Relaxed structures: YAuO2

One point defect at a time was put into YAuO2: Au vacancy; Y interstitial. The perfect cell has 28 atoms. Its lattice was held, and the atoms relaxed.

YAuO2 (R-3m), relaxed in r2SCAN+rVV10:
{"group": "R-3m", "cell": {"a": 3.538, "c": 18.053}, "sites": [["Au", "3b", 0, 0, 0.5], ["O", "6c", 0, 0, 0.3884], ["Y", "3a", 0, 0, 0]]}

A neutral Au vacancy in YAuO2 (R-3m), 28-atom cell, spin-polarized, relaxed in r2SCAN:
{"group": "R-3", "cell": {"a": 9.408, "c": 18.08}, "sites": [["Au", "18f", 0.0428, 0.8105, 0.1667], ["O", "6c", 0, 0, 0.3871], ["O", "18f", 0.0416, 0.8061, 0.0558], ["O", "18f", 0.0486, 0.8103, 0.2776], ["Y", "3a", 0, 0, 0], ["Y", "18f", 0.0483, 0.8164, 0.6606]]}

A neutral Au vacancy in YAuO2 (R-3m), 28-atom cell, spin-polarized, relaxed in PBEsol:
{"group": "R-3", "cell": {"a": 9.353, "c": 17.93}, "sites": [["Au", "18f", 0.0408, 0.2295, 0.6668], ["O", "6c", 0, 0, 0.1119], ["O", "18f", 0.0403, 0.2352, 0.5557], ["O", "18f", 0.0484, 0.237, 0.7779], ["Y", "3b", 0, 0, 0.5], ["Y", "18f", 0.0483, 0.2318, 0.1596]]}

A neutral Au vacancy in YAuO2 (R-3m), 28-atom cell, spin-polarized, relaxed in r2SCAN+rVV10:
{"group": "R-3", "cell": {"a": 9.36, "c": 18.053}, "sites": [["Au", "18f", 0.0403, 0.8109, 0.1671], ["O", "6c", 0, 0, 0.3902], ["O", "18f", 0.0389, 0.8043, 0.056], ["O", "18f", 0.0478, 0.8126, 0.2781], ["Y", "3a", 0, 0, 0], ["Y", "18f", 0.0482, 0.8162, 0.6584]]}

A neutral Y interstitial in YAuO2 (R-3m), 28-atom cell, relaxed in r2SCAN:
29
Lattice="-3.5559 -4.106 -6.0268 -1.7779 5.1325 -6.0268 5.3338 -1.0265 -6.0268" pbc="T T T"
Y -0.131 -1.064 -14.957
O -1.404 -1.118 -13.154
O 1.439 -1.045 -12.985
O 0.071 2.091 -13.026
Y -1.837 0.99 -12.136
Y 1.776 0.989 -11.928
Y 0.019 -2.078 -11.656
O -3.667 -0.061 -11.413
O 1.873 -3.223 -11.051
O -0.03 0.102 -10.992
O 2.251 3.006 -10.89
Au -2.524 -0.205 -9.197
Au -2.067 2.771 -9.182
Au -1.911 -2.909 -9.114
Au 3.502 -0.013 -9.051
Au 1.905 -3.144 -9.028
Au 0.216 0.054 -9.007
Au 0.521 3.698 -8.957
O -1.97 2.866 -7.169
O -1.789 -3.004 -7.119
O 0.141 -0.102 -7.009
O 3.44 0.017 -7.015
Y -1.857 -0.99 -6.273
Y 0.034 2.053 -6.317
Y 1.762 -1.065 -5.82
O -0.158 -2.12 -5.16
O -1.702 0.98 -5.054
O 1.625 1.078 -5.088
Y -0.008 -0.093 -0.389

A neutral Y interstitial in YAuO2 (R-3m), 28-atom cell, relaxed in PBEsol:
29
Lattice="-3.535 -4.0818 -5.9765 -1.7675 5.1023 -5.9765 5.3025 -1.0205 -5.9765" pbc="T T T"
Y -0.115 -1.054 -14.832
O -1.402 -1.111 -13.044
O 1.426 -1.033 -12.896
O 0.073 2.079 -12.918
Y -1.829 0.982 -12.042
Y 1.765 0.988 -11.813
Y 0.018 -2.069 -11.554
O -3.654 -0.057 -11.291
O 1.87 -3.201 -10.971
O -0.036 0.097 -10.909
O 2.228 3.001 -10.798
Au -2.505 -0.214 -9.121
Au -2.052 2.751 -9.102
Au 1.908 -3.119 -8.958
Au -1.899 -2.909 -9.036
Au 3.469 -0.013 -8.976
Au 0.213 0.056 -8.935
Au 0.534 3.657 -8.874
O -1.777 -2.993 -7.055
O -1.96 2.853 -7.101
O 3.416 0.026 -6.951
O 0.144 -0.099 -6.948
Y 0.032 2.045 -6.27
Y -1.847 -0.978 -6.233
Y 1.752 -1.061 -5.764
O -0.16 -2.106 -5.12
O -1.692 0.973 -5.016
O 1.612 1.071 -5.046
Y -0.011 -0.091 -0.393

A neutral Y interstitial in YAuO2 (R-3m), 28-atom cell, relaxed in r2SCAN+rVV10:
29
Lattice="-3.5379 -4.0852 -6.0176 -1.7689 5.1065 -6.0176 5.3068 -1.0213 -6.0176" pbc="T T T"
Y -0.105 -1.059 -14.929
O -1.4 -1.115 -13.137
O 1.426 -1.035 -12.968
O 0.071 2.083 -13.008
Y -1.83 0.985 -12.128
Y 1.767 0.988 -11.893
Y 0.015 -2.07 -11.63
O -3.653 -0.063 -11.382
O 1.87 -3.207 -11.038
O -0.038 0.106 -10.976
O 2.235 2.999 -10.867
Au -2.498 -0.205 -9.186
Au -2.071 2.761 -9.166
Au -1.907 -2.904 -9.101
Au 1.897 -3.119 -9.017
Au 3.487 -0.022 -9.036
Au 0.233 0.057 -8.998
Au 0.525 3.66 -8.941
O -1.969 2.852 -7.156
O -1.779 -2.994 -7.112
O 0.15 -0.107 -7.005
O 3.418 0.026 -7.002
Y -1.848 -0.979 -6.278
Y 0.033 2.044 -6.322
Y 1.753 -1.063 -5.799
O -0.167 -2.106 -5.149
O 1.606 1.073 -5.078
O -1.686 0.971 -5.046
Y -0.012 -0.089 -0.389
